Computed properties of BaGa2O4 (C2)

This crystal was derived from BaAl2O4 (C2) by replacing Al by Ga.

Method
We optimised the atoms and lattice with plane-wave PBEsol, keeping the symmetry. We then ran the hybrid DD-RSH-CAM+SOC on the result. For comparison we relaxed it with the hybrid HSE06.

Computing times, on virtual CPUs of a shared AMD EPYC server
Method | k-points | One run
PBEsol | 6×6×3 | 71 s on 1 CPU
r2SCAN | 6×6×3 | 63 s on 1 CPU
DD-RSH-CAM+SOC | 3×3×2 | 8.1 min on 2 CPUs
HSE06 | 3×3×2 | 75 s on 1 CPU
One run is the wall time to compute the 14-atom cell from scratch, at fixed geometry with those k-points, plus any analysis of its bands, orbitals and charges, which differs between methods. One run of DD-RSH-CAM+SOC leaves out the run for its permittivity. Semilocal runs correct the energies, forces and stresses of HSE06 for a coarse k-mesh, and a single run's time leaves them out.

DD-RSH-CAM is a range-separated dielectric-dependent hybrid on PBE, with full exact exchange at short range and a share 1/ε∞ at long range. Its range is here the published mean, and isn't fitted. By the cell's electronic permittivity in r2SCAN, 1/ε∞ is 30.7%. The HSE06 k-mesh is coarse, which can put its gap about 0.05 eV off.

Structure
The crystal is monoclinic (C2). Its primitive cell in extended XYZ format, in Å:
14
Lattice="-0.1011 -2.6606 -4.6297 -0.1011 2.6606 -4.6297 8.8592 0 0.1099" pbc="T T T"
O -0.101 1.084 -4.63
O 4.329 -0.981 -4.575
O 2.005 -0.637 -6.195
O 6.652 -0.637 -2.955
O 8.03 -1.273 -6.259
O 0.627 -1.273 -2.89
O 4.078 1.653 -6.143
O 4.579 1.653 -3.006
Ga 0.321 0.136 -6.172
Ga 8.336 0.136 -2.978
Ga 3.796 -0.166 -6.136
Ga 4.861 -0.166 -3.014
Ba 2.083 -0.034 -9.131
Ba 6.574 -0.034 -0.018

Stability
At 0 K, PBEsol finds no imaginary vibration at the zone centre.

Properties
Property | Method and value
Band gap (eV) | PBEsol gives 3.16, HSE06 gives 4.90, DD-RSH-CAM+SOC gives 6.81
Formation energy (eV/atom) | PBEsol gives −2.268, HSE06 gives −2.311
Volume per atom (Å³) | PBEsol gives 15.58, HSE06 gives 15.90
Mean static permittivity | PBEsol gives 12.1
Bulk modulus (GPa) | PBEsol gives 72, HSE06 gives 74
Harmonic-mean electron mass (m_e) | PBEsol gives 0.358, HSE06 gives 0.376

In PBEsol the gap is direct; the valence edge is mainly O p.